Relaxed structures: Co3NiSi8

A uniaxial stress strained Co3NiSi8 along [100]. Positive strain is tensile. Indices refer to the conventional cell of the ordered crystal (C2/m). On the cubic axes of the simpler crystal in which Co and Ni aren't told apart, [100] is of the type <332>. The atoms and the rest of the lattice relaxed, so that the only stress is the imposed one.

Co3NiSi8 (C2/m), relaxed in PBE (VASP):
{"group": "C2/m", "cell": {"a": 12.605, "b": 3.795, "c": 6.57, "beta": 100.05}, "sites": [["Co", "2b", 0, 0.5, 0], ["Co", "4i", 0.2496, 0.5, 0.7489], ["Ni", "2c", 0, 0, 0.5], ["Si", "4i", 0.0639, 0.5, 0.6919], ["Si", "4i", 0.0642, 0, 0.1841], ["Si", "4i", 0.188, 0.5, 0.0626], ["Si", "4i", 0.1892, 0, 0.5628]]}

Co3NiSi8 (C2/m), -1% uniaxial strain along [100], relaxed in PBE (VASP):
{"group": "C2/m", "cell": {"a": 12.479, "b": 3.8, "c": 6.592, "beta": 99.74}, "sites": [["Co", "2b", 0, 0.5, 0], ["Co", "4i", 0.2497, 0.5, 0.7488], ["Ni", "2c", 0, 0, 0.5], ["Si", "4i", 0.0631, 0.5, 0.6914], ["Si", "4i", 0.0633, 0, 0.1834], ["Si", "4i", 0.1888, 0.5, 0.0631], ["Si", "4i", 0.1901, 0, 0.5637]]}

Co3NiSi8 (C2/m), +1% uniaxial strain along [100], relaxed in PBE (VASP):
{"group": "C2/m", "cell": {"a": 12.731, "b": 3.79, "c": 6.547, "beta": 100.29}, "sites": [["Co", "2b", 0, 0.5, 0], ["Co", "4i", 0.2495, 0.5, 0.7489], ["Ni", "2c", 0, 0, 0.5], ["Si", "4i", 0.0647, 0.5, 0.6922], ["Si", "4i", 0.0651, 0, 0.1845], ["Si", "4i", 0.1873, 0.5, 0.0622], ["Si", "4i", 0.1884, 0, 0.5623]]}

Co3NiSi8 (C2/m), +2% uniaxial strain along [100], relaxed in PBE (VASP):
{"group": "C2/m", "cell": {"a": 12.858, "b": 3.786, "c": 6.525, "beta": 100.48}, "sites": [["Co", "2b", 0, 0.5, 0], ["Co", "4i", 0.2494, 0.5, 0.749], ["Ni", "2c", 0, 0, 0.5], ["Si", "4i", 0.0654, 0.5, 0.6924], ["Si", "4i", 0.0659, 0, 0.1848], ["Si", "4i", 0.1865, 0.5, 0.0621], ["Si", "4i", 0.1876, 0, 0.5619]]}

Co3NiSi8 (C2/m), +2% uniaxial strain along [100], other dimensions held, relaxed in PBE (VASP):
{"group": "C2/m", "cell": {"a": 12.857, "b": 3.794, "c": 6.574, "beta": 100.25}, "sites": [["Co", "2b", 0, 0.5, 0], ["Co", "4i", 0.2495, 0.5, 0.749], ["Ni", "2c", 0, 0, 0.5], ["Si", "4i", 0.0652, 0.5, 0.6928], ["Si", "4i", 0.0656, 0, 0.1848], ["Si", "4i", 0.1868, 0.5, 0.0619], ["Si", "4i", 0.188, 0, 0.5619]]}
